Relaxed structures: GaAl2N3

In GaAl2N3, a fraction x of the Ga atoms was replaced by In. Every composition used one cell of 12 atoms with 2 of these sites, and the atoms and the lattice relaxed.

InGaAl4N6 (Cm), relaxed in PBE (VASP):
{"group": "Cm", "cell": {"a": 11.839, "b": 3.206, "c": 7.613, "beta": 104.82}, "sites": [["Al", "2a", 0.0503, 0, 0.5976], ["Al", "2a", 0.1052, 0, 0.2229], ["Al", "2a", 0.3922, 0, 0.274], ["Al", "2a", 0.4468, 0, 0.8837], ["Ga", "2a", 0.2774, 0.5, 0.542], ["In", "2a", 0.2202, 0.5, 0.9391], ["N", "2a", 0.0847, 0.5, 0.0801], ["N", "2a", 0.1408, 0.5, 0.6516], ["N", "2a", 0.2613, 0, 0.3846], ["N", "2a", 0.3363, 0, 0.0205], ["N", "2a", 0.4326, 0.5, 0.7344], ["N", "2a", 0.4816, 0.5, 0.3456]]}
